Relaxed structures: InGaAlSb2As

One point defect at a time was put into InGaAlSb2As: Sb-on-Ga antisite (site 1 of 2); As-on-Sb antisite (site 2 of 4). The perfect cell has 24 atoms. Its lattice was held, and the atoms relaxed.

A neutral Sb-on-Ga antisite (site 1 of 2) in InGaAlSb2As (Pm), 24-atom cell, relaxed in r2SCAN (VASP):
24
Lattice="0 -8.6609 0 -7.5264 -4.3305 0 0 -4.3305 -10.6325" pbc="T T T"
In -3.693 -6.496 -8.101
In -3.789 -10.826 -8.028
Al -0.015 -8.649 -8.044
Al -0.015 -4.343 -8.044
Sb -6.326 -15.157 -7.211
Sb -6.383 -10.826 -7.088
Sb -2.407 -8.675 -6.989
Sb -2.407 -4.316 -6.989
In -6.365 -6.496 -4.394
In -6.339 -10.826 -4.302
Ga -2.408 -8.691 -4.334
Ga -2.408 -4.3 -4.334
As -1.36 -6.496 -3.606
As -1.341 -10.826 -3.526
Sb -4.884 -8.642 -3.435
Sb -4.884 -4.35 -3.435
Ga -1.375 -2.165 -1.05
Sb -1.447 -6.496 -0.906
Al -4.892 -8.7 -0.806
Al -4.892 -4.291 -0.806
As -3.715 -10.826 -0.123
Sb -7.44 -8.488 -0.066
Sb -7.44 -4.503 -0.066
As -4.093 -6.496 -0.009

A neutral Sb-on-Ga antisite (site 1 of 2) in InGaAlSb2As (Pm), 24-atom cell, relaxed in PBEsol (VASP):
24
Lattice="0 -8.632 0 -7.5079 -4.316 0.0037 0.0052 -4.316 -10.6023" pbc="T T T"
As -4.099 -10.79 -10.597
In -3.663 -6.474 -8.073
In -3.789 -10.79 -7.988
Al -0.008 -8.619 -8.034
Al -0.008 -4.329 -8.034
Sb -6.293 -15.106 -7.201
Sb -6.374 -10.79 -7.047
Sb -2.393 -8.651 -6.965
Sb -2.393 -4.297 -6.965
In -6.347 -6.474 -4.394
In -6.342 -10.79 -4.266
Ga -2.401 -8.661 -4.318
Ga -2.401 -4.287 -4.318
As -1.373 -6.474 -3.567
As -1.333 -10.79 -3.529
Sb -4.874 -8.612 -3.433
Sb -4.874 -4.336 -3.433
Ga -1.363 -2.158 -1.061
Sb -1.463 -6.474 -0.87
Al -4.869 -8.685 -0.807
Al -4.869 -4.263 -0.807
As -3.683 -10.79 -0.118
Sb -7.416 -8.456 -0.077
Sb -7.416 -4.492 -0.077

A neutral As-on-Sb antisite (site 2 of 4) in InGaAlSb2As (Pm), 24-atom cell, relaxed in r2SCAN (VASP):
24
Lattice="0 -8.6609 0 -7.5264 -4.3305 0 0 -4.3305 -10.6325" pbc="T T T"
In -3.73 -10.844 -8.109
In -3.73 -6.478 -8.109
Al -0.033 -4.33 -8.076
Al -0.033 -8.661 -8.019
Sb -6.344 -15.173 -7.146
Sb -6.344 -10.81 -7.146
Sb -2.445 -8.661 -6.958
Sb -2.404 -4.33 -6.96
In -6.328 -10.74 -4.309
Ga -2.517 -8.661 -4.27
In -6.328 -6.582 -4.309
Ga -2.418 -4.33 -4.293
As -1.361 -10.832 -3.472
As -1.361 -6.49 -3.472
As -4.9 -8.661 -3.415
Sb -4.915 -4.33 -3.435
Ga -1.36 -6.484 -0.985
Ga -1.36 -2.177 -0.985
Al -4.909 -8.661 -0.934
Al -4.902 -4.33 -0.798
As -3.746 -10.81 -0.143
Sb -0.035 -8.661 -0.112
As -3.746 -6.511 -0.143
Sb -0.014 -4.33 -0.092

A neutral As-on-Sb antisite (site 2 of 4) in InGaAlSb2As (Pm), 24-atom cell, relaxed in PBEsol (VASP):
24
Lattice="0 -8.632 0 -7.5079 -4.316 0.0037 0.0052 -4.316 -10.6023" pbc="T T T"
In -3.717 -10.807 -8.084
In -3.717 -6.457 -8.084
Al -0.032 -4.316 -8.059
Al -0.029 -8.632 -8
Sb -6.321 -15.123 -7.119
Sb -6.321 -10.773 -7.119
Sb -2.436 -8.632 -6.934
Sb -2.396 -4.316 -6.934
In -6.311 -10.704 -4.293
Ga -2.508 -8.632 -4.256
In -6.311 -6.56 -4.293
Ga -2.407 -4.316 -4.277
As -1.355 -10.794 -3.466
As -1.355 -6.47 -3.466
As -4.887 -8.632 -3.408
Sb -4.9 -4.316 -3.424
Ga -1.357 -6.461 -0.982
Ga -1.357 -2.171 -0.982
Al -4.901 -8.632 -0.923
Al -4.893 -4.316 -0.786
As -3.734 -10.773 -0.138
Sb -0.037 -8.632 -0.121
As -3.734 -6.491 -0.138
Sb -0.015 -4.316 -0.096
